Crystal record: FeRhPt4 (Amm2)

This crystal was derived from FeRhNi4 (Amm2) by replacing Ni by Pt.

We optimised the atoms and lattice with plane-wave r2SCAN in VASP, keeping the symmetry. We then ran mBEEF (VASP) on the result. For comparison we relaxed it with PBEsol (VASP) and the machine-learned potential PET-OMat-S.

Computing times, on virtual CPUs of a shared AMD EPYC server
Method | k-points | One run
r2SCAN (VASP) | 10×10×10 | not given
PBEsol (VASP) | 10×10×10 | not given
mBEEF (VASP) | 10×10×10 | not given
SCAN (VASP) | 10×10×10 | not given
PET-OMat-S | n/a | under 1 s on 1 CPU
PBEsol+DMFT (w2dynamics) | 8×10×10 | 17 min on 8 CPUs
One run is the wall time to compute the 6-atom cell from scratch, at fixed geometry with those k-points, plus any analysis of its bands, orbitals and charges, which differs between methods. DMFT's k-points and times are for primitive cells, which can have fewer atoms, and one run covers its bands and all the iterations of its loop.

r2SCAN tends to overstate a metal's moments. Optical values are for the mean permittivity over polarisations, from direct transitions, broadened by 0.1 eV or more, and lack excitons, local fields and phonons. They have a k-mesh of their own (16×16×16), which can leave them a few per cent off. Free electrons have Gaussian fillings of 0.2 eV here, and an assumed damping of 0.1 eV. In tests on known metals, the reflectance of orange or red light was typically 5 points off, but up to 30 in coloured ones such as copper and gold. In tests on known crystals, the index and extinction at 193 nm were typically 0.1 off, and at times 0.6. mBEEF is a meta-GGA that was fitted to molecules, solids and adsorption together. Bulk FeRhPt4 was computed with parallel spins. At its relaxed geometry under PBEsol, one antiparallel start ends within 15 meV per magnetic atom, so the true order is left open. That test may not hold for r2SCAN, which finds much larger moments.

Property | r2SCAN | PBEsol | PET-OMat-S | mBEEF
Formation energy (eV/atom) | −0.142 | −0.065 | −0.083 | n/a
Spin moment per atom (μB) | 1.03 | 0.78 | n/a | 0.96
Volume per atom (Å³) | 14.78 | 14.36 | 14.76 | n/a
Reflectance at 589 nm (%) | 68.7 | 70.6 | n/a | n/a
Refractive index at 589 nm | 2.82 | 2.64 | n/a | n/a
Extinction coefficient at 193 nm | 1.69 | 1.58 | n/a | n/a

It has no band gap in r2SCAN, and the states at the Fermi level are mainly Pt d and Rh d. Dynamical mean-field theory (PBEsol+DMFT in w2dynamics; U = 6.6 eV and J = 0.82 eV on Fe d; U = 4.5 eV and J = 0.67 eV on Rh d) describes the paramagnet at 600 K. Such results depend on U and J. The paramagnet is a bad metal, in which d electrons of Fe scatter too strongly to form quasiparticles, so it has no mass enhancement. It has unscreened d moments of up to 2.9 μB.

At 0 K, PET-OMat-S finds no imaginary vibration in a supercell of 48 atoms.

The crystal is orthorhombic (Amm2). Its primitive cell in extended XYZ format, in Å:
6
Lattice="-4.4896 0 0 0 -4.1324 2.3896 0 4.1324 2.3896" pbc="T T T"
Fe 0 0 4.722
Pt 0 -1.369 2.35
Pt 0 1.369 2.35
Pt -2.245 2.761 3.135
Pt -2.245 -2.761 3.135
Rh -2.245 0 3.133